Relaxed structures: Al3Ni2

Shear strain was applied to Al3Ni2 between [0001] and [11-20]. The strain is the decrease of the right angle between them, in hundredths of a radian. Only the atoms relaxed in the strained cells.

Al3Ni2 (P-3m1), +0.75% shear strain between [0001] and [11-20], relaxed in r2SCAN (our DFT code):
{"group": "P-1", "cell": {"a": 4.006, "b": 4.006, "c": 4.863, "alpha": 90.21, "beta": 90.21, "gamma": 120.0}, "sites": [["Al", "1a", 0, 0, 0], ["Al", "2i", 0.3331, 0.6664, 0.6484], ["Ni", "2i", 0.3337, 0.667, 0.146]]}

Al3Ni2 (P-3m1), +0.75% shear strain between [0001] and [11-20], relaxed in PBEsol (our DFT code):
{"group": "P-1", "cell": {"a": 4.003, "b": 4.003, "c": 4.86, "alpha": 90.21, "beta": 90.21, "gamma": 120.0}, "sites": [["Al", "1a", 0, 0, 0], ["Al", "2i", 0.3331, 0.6664, 0.6478], ["Ni", "2i", 0.3337, 0.6671, 0.1454]]}

Al3Ni2 (P-3m1), +0.75% shear strain between [0001] and [11-20], relaxed in r2SCAN+rVV10 (our DFT code):
{"group": "P-1", "cell": {"a": 3.998, "b": 3.998, "c": 4.855, "alpha": 90.21, "beta": 90.21, "gamma": 120.0}, "sites": [["Al", "1a", 0, 0, 0], ["Al", "2i", 0.3331, 0.6664, 0.6483], ["Ni", "2i", 0.3337, 0.667, 0.1459]]}

Al3Ni2 (P-3m1), +0.75% shear strain between [0001] and [11-20], relaxed in HSE06 (our DFT code):
{"group": "P-1", "cell": {"a": 4.0, "b": 4.0, "c": 4.873, "alpha": 90.21, "beta": 90.21, "gamma": 120.0}, "sites": [["Al", "1a", 0, 0, 0], ["Al", "2i", 0.3331, 0.6664, 0.6486], ["Ni", "2i", 0.3338, 0.6671, 0.1456]]}

Al3Ni2 (P-3m1), +0.75% shear strain between [0001] and [11-20], relaxed in vdW-DF2 (SIESTA):
{"group": "P-1", "cell": {"a": 4.129, "b": 4.129, "c": 5.007, "alpha": 90.21, "beta": 90.21, "gamma": 120.0}, "sites": [["Al", "1a", 0, 0, 0], ["Al", "2i", 0.3331, 0.6664, 0.6485], ["Ni", "2i", 0.3337, 0.6671, 0.1509]]}

Al3Ni2 (P-3m1), +1.5% shear strain between [0001] and [11-20], relaxed in r2SCAN (our DFT code):
{"group": "P-1", "cell": {"a": 4.006, "b": 4.006, "c": 4.863, "alpha": 90.43, "beta": 90.43, "gamma": 120.0}, "sites": [["Al", "1a", 0, 0, 0], ["Al", "2i", 0.3329, 0.6662, 0.6484], ["Ni", "2i", 0.3341, 0.6674, 0.146]]}

Al3Ni2 (P-3m1), +1.5% shear strain between [0001] and [11-20], relaxed in PBEsol (our DFT code):
{"group": "P-1", "cell": {"a": 4.003, "b": 4.003, "c": 4.86, "alpha": 90.43, "beta": 90.43, "gamma": 120.0}, "sites": [["Al", "1a", 0, 0, 0], ["Al", "2i", 0.3329, 0.6662, 0.6478], ["Ni", "2i", 0.3341, 0.6674, 0.1454]]}

Al3Ni2 (P-3m1), +1.5% shear strain between [0001] and [11-20], relaxed in r2SCAN+rVV10 (our DFT code):
{"group": "P-1", "cell": {"a": 3.998, "b": 3.998, "c": 4.856, "alpha": 90.43, "beta": 90.43, "gamma": 120.0}, "sites": [["Al", "1a", 0, 0, 0], ["Al", "2i", 0.3329, 0.6662, 0.6483], ["Ni", "2i", 0.3341, 0.6674, 0.1459]]}

Al3Ni2 (P-3m1), +1.5% shear strain between [0001] and [11-20], relaxed in HSE06 (our DFT code):
{"group": "P-1", "cell": {"a": 4.0, "b": 4.0, "c": 4.873, "alpha": 90.43, "beta": 90.43, "gamma": 120.0}, "sites": [["Al", "1a", 0, 0, 0], ["Al", "2i", 0.3328, 0.6661, 0.6486], ["Ni", "2i", 0.3343, 0.6676, 0.1456]]}

Al3Ni2 (P-3m1), +1.5% shear strain between [0001] and [11-20], relaxed in vdW-DF2 (SIESTA):
{"group": "P-1", "cell": {"a": 4.129, "b": 4.129, "c": 5.007, "alpha": 90.43, "beta": 90.43, "gamma": 120.0}, "sites": [["Al", "1a", 0, 0, 0], ["Al", "2i", 0.3329, 0.6662, 0.6485], ["Ni", "2i", 0.3341, 0.6674, 0.151]]}

Al3Ni2 (P-3m1), +2.25% shear strain between [0001] and [11-20], relaxed in r2SCAN (our DFT code):
{"group": "P-1", "cell": {"a": 4.006, "b": 4.006, "c": 4.864, "alpha": 90.64, "beta": 90.64, "gamma": 120.0}, "sites": [["Al", "1a", 0, 0, 0], ["Al", "2i", 0.3328, 0.6659, 0.6484], ["Ni", "2i", 0.3345, 0.6678, 0.146]]}

Al3Ni2 (P-3m1), +2.25% shear strain between [0001] and [11-20], relaxed in PBEsol (our DFT code):
{"group": "P-1", "cell": {"a": 4.003, "b": 4.003, "c": 4.86, "alpha": 90.64, "beta": 90.64, "gamma": 120.0}, "sites": [["Al", "1a", 0, 0, 0], ["Al", "2i", 0.3327, 0.6659, 0.6478], ["Ni", "2i", 0.3345, 0.6678, 0.1454]]}

Al3Ni2 (P-3m1), +2.25% shear strain between [0001] and [11-20], relaxed in GAM (VASP):
{"group": "P-1", "cell": {"a": 4.018, "b": 4.018, "c": 4.912, "alpha": 90.64, "beta": 90.64, "gamma": 120.0}, "sites": [["Al", "1a", 0, 0, 0], ["Al", "2i", 0.3321, 0.6653, 0.6466], ["Ni", "2i", 0.3351, 0.6684, 0.1426]]}

Al3Ni2 (P-3m1), +2.25% shear strain between [0001] and [11-20], relaxed in r2SCAN+rVV10 (our DFT code):
{"group": "P-1", "cell": {"a": 3.998, "b": 3.998, "c": 4.856, "alpha": 90.64, "beta": 90.64, "gamma": 120.0}, "sites": [["Al", "1a", 0, 0, 0], ["Al", "2i", 0.3328, 0.6659, 0.6483], ["Ni", "2i", 0.3345, 0.6678, 0.1459]]}

Al3Ni2 (P-3m1), +2.25% shear strain between [0001] and [11-20], relaxed in HSE06 (our DFT code):
{"group": "P-1", "cell": {"a": 4.0, "b": 4.0, "c": 4.873, "alpha": 90.64, "beta": 90.64, "gamma": 120.0}, "sites": [["Al", "1a", 0, 0, 0], ["Al", "2i", 0.3326, 0.6658, 0.6486], ["Ni", "2i", 0.3347, 0.668, 0.1456]]}

Al3Ni2 (P-3m1), +2.25% shear strain between [0001] and [11-20], relaxed in vdW-DF2 (SIESTA):
{"group": "P-1", "cell": {"a": 4.129, "b": 4.129, "c": 5.007, "alpha": 90.64, "beta": 90.64, "gamma": 120.0}, "sites": [["Al", "1a", 0, 0, 0], ["Al", "2i", 0.3326, 0.6659, 0.6486], ["Ni", "2i", 0.3344, 0.6676, 0.1511]]}
